ErNiSi (Pnma)

The starting structure is Materials Project mp-1213005.

Method
VASP relaxed the atoms and the lattice in PBE, with PBE PAW potentials (Si, Ni_pv, Er_3), a 520 eV cutoff, Gaussian smearing of 0.1 eV and 4×7×4 k-points along the computed cell's own vectors. The spins are collinear and spin–orbit coupling is left out, so no moment has an orbital part. An atom's moment is the part within a sphere round it, so the atoms' moments needn't add up to the cell's.

Computing times, on virtual CPUs of a shared Intel Xeon server
Method | k-points | Work | Runs | Total CPU time
PBE (VASP) | 4×7×4 | 1 cell of 12 atoms, relaxed | 6 | 4.9 h
A total includes any relaxation, mostly from another method's geometry, and further runs for band edges, spin states, other properties or references, whose cells and meshes can differ.

The 4f electrons of Er are frozen in the core, as in Er³⁺, so no computed moment includes theirs. By Hund's rules the free ion has 9 μB, from spin and orbit together, and a crystal's field can lower that. The PBE formation energy is against the pure elements, each relaxed by the same method, and has no fitted corrections. In a test on known compounds, such values lay typically 0.05 eV per atom from measured enthalpies, and over 0.18 in one case of ten. It doesn't show whether the crystal is stable against other compounds.

Structure
The crystal is orthorhombic (Pnma). Its 12-atom cell in fractional coordinates:
a, b, c = 6.788, 4.136, 7.11 Å; α, β, γ = 90°, 90°, 90°
Si 0.8076 0.25 0.0884
Si 0.1924 0.75 0.9116
Si 0.6924 0.75 0.5884
Si 0.3076 0.25 0.4116
Ni 0.6873 0.25 0.4182
Ni 0.3127 0.75 0.5818
Ni 0.8127 0.75 0.9182
Ni 0.1873 0.25 0.0818
Er 0.4911 0.25 0.7986
Er 0.5089 0.75 0.2014
Er 0.0089 0.75 0.2986
Er 0.9911 0.25 0.7014

Spin moments in μB, without the 4f electrons of Er, in the same order of atoms:
PBE: 0.00 0.00 0.00 0.00 0.00 0.00 0.00 0.00 0.00 0.00 0.00 0.00

Results
Net spin moment of the 12-atom cell, without the 4f electrons of Er: PBE gives 0.00 μB
Formation energy: PBE gives −0.839 eV/atom
Volume: PBE gives 16.63 Å³ per atom

In PBE the state given has no atom with a moment of 0.1 μB or more, and no gap or one of under 0.1 eV. Its spins started with sizes of 1.5 μB on Ni. The crystal was first relaxed from a start with parallel spins, and two other patterns of signs were then tried at that geometry. Both ended with much the same moments as the first. An order that wasn't tried may lie lower. The relaxation kept the symmetry of the atoms and their starting spins. Any distortions of under 0.02 Å were then averaged out.